Relaxed structures: CoO

In CoO, every Co atom was replaced by Mn, Fe, Ni or Zn. Each began in the structure of CoO, and the atoms and the lattice relaxed within its symmetry.

MnO (Cmc21), spin-polarized, relaxed in HSEsol (doubtful: it relaxed to a cell whose proportions differ from the given one's by over 8%):
{"group": "Cmc2_1", "cell": {"a": 3.378, "b": 5.635, "c": 5.362}, "sites": [["Mn", "4a", 0, 0.3208, 0.9953], ["O", "4a", 0, 0.3393, 0.3729]]}

FeO (Cmcm), spin-polarized, relaxed in PBEsol:
{"group": "Cmcm", "cell": {"a": 3.444, "b": 5.966, "c": 4.193}, "sites": [["Fe", "4c", 0, 0.3712, 0.75], ["O", "4c", 0, 0.2994, 0.25]]}

FeO (Cmcm), spin-polarized, relaxed in r2SCAN:
{"group": "Cmcm", "cell": {"a": 3.548, "b": 5.894, "c": 4.276}, "sites": [["Fe", "4c", 0, 0.367, 0.75], ["O", "4c", 0, 0.298, 0.25]]}

NiO (Cmcm), spin-polarized, relaxed in r2SCAN:
{"group": "Cmcm", "cell": {"a": 2.888, "b": 5.044, "c": 5.024}, "sites": [["Ni", "4b", 0, 0.5, 0], ["O", "4c", 0, 0.1705, 0.25]]}

NiO (Cmcm), spin-polarized, relaxed in HSEsol:
{"group": "Cmcm", "cell": {"a": 2.865, "b": 4.99, "c": 4.987}, "sites": [["Ni", "4b", 0, 0.5, 0], ["O", "4c", 0, 0.1694, 0.25]]}

NiO (Cmcm), spin-polarized, relaxed in HSE06:
{"group": "Cmcm", "cell": {"a": 2.901, "b": 5.047, "c": 5.038}, "sites": [["Ni", "4b", 0, 0.5, 0], ["O", "4c", 0, 0.1691, 0.25]]}

ZnO (P63mc), relaxed in HSEsol:
{"group": "P6_3mc", "cell": {"a": 3.215, "c": 5.168}, "sites": [["O", "2b", "1/3", "2/3", 0.3743], ["Zn", "2b", "1/3", "2/3", 0.9939]]}

FeO (Cmc21), held on the lattice of CoO, spin-polarized, relaxed in PBEsol:
{"group": "Cmc2_1", "cell": {"a": 3.105, "b": 5.092, "c": 5.302}, "sites": [["Fe", "4a", 0, 0.4999, 0.5593], ["O", "4a", 0, 0.1862, 0.3089]]}

FeO (started in Cmc21), held on the lattice of CoO, spin-polarized, relaxed in r2SCAN:
{"group": "Pmc2_1", "cell": {"a": 3.207, "b": 5.495, "c": 5.238}, "sites": [["Fe", "2a", 0, 0.499, 0.56], ["Fe", "2b", 0.5, 0.0009, 0.0597], ["O", "2a", 0, 0.215, 0.3084], ["O", "2b", 0.5, 0.285, 0.8083]]}

FeO (started in Cmc21), held on the lattice of CoO, spin-polarized, relaxed in HSEsol:
{"group": "Pmc2_1", "cell": {"a": 3.216, "b": 5.526, "c": 5.179}, "sites": [["Fe", "2a", 0, 0.499, 0.5598], ["Fe", "2b", 0.5, 0.001, 0.0595], ["O", "2a", 0, 0.2077, 0.3085], ["O", "2b", 0.5, 0.2923, 0.8085]]}
